Tetragonal Ba3In2Se6 from first principles

Ba3In2Se6 was modelled from Ba3In2O6 (I4/mmm) by replacing O by Se.

Method
Structure relaxed by PBEsol in the program VASP. Also run on that structure: r2SCAN (VASP). Relaxed separately: the machine-learned potential MACE-MPA-0.

Computing times, on virtual CPUs of a shared server
Method | k-points | One run
PBEsol (VASP) | 6×6×6 | 4.7 min on 2 CPUs
r2SCAN (VASP) | 6×6×6 | 4.5 min on 6 CPUs
MACE-MPA-0 | n/a | under 1 s on 1 CPU
One run is the wall time to compute the 11-atom cell from scratch, at fixed geometry with those k-points, plus any analysis of its bands, orbitals and charges, which differs between methods.

A machine-learned potential finds that this structure, once disturbed, distorts and gains at least 21 meV per atom. The density of states is a broadened average over interpolated bands, and can be 20% or more from the value at the Fermi level itself.

Structure
The crystal is tetragonal (I4/mmm). Its primitive cell in POSCAR format:
Ba3In2Se6
1.0
0 -5.1199 0
-5.1199 0 0
2.5599 -2.5599 -13.1262
Se In Ba
6 2 3
Direct
0.7935 0.2065 0.413
0.2065 0.7935 0.587
0.4196 0.0804 0.1608
0.9196 0.5804 0.1608
0.5804 0.9196 0.8392
0.0804 0.4196 0.8392
0.8894 0.1106 0.2211
0.1106 0.8894 0.7789
0.6724 0.3276 0.6552
0.3276 0.6724 0.3448
0.5 0.5 0

Stability
At 0 K, MACE-MPA-0 finds it unstable, with imaginary vibration at the zone centre (down to 33i cm⁻¹).

Properties
Property | PBEsol | MACE-MPA-0 | r2SCAN
Formation energy (eV/atom) | −1.311 | −1.312 | n/a
Volume per atom (Å³) | 31.28 | 33.07 | n/a
Density of states within 0.4 eV of E_F (states/eV per atom) | 0.16 | n/a | 0.11

It has no band gap in PBEsol, and the states at the Fermi level are mainly Se p.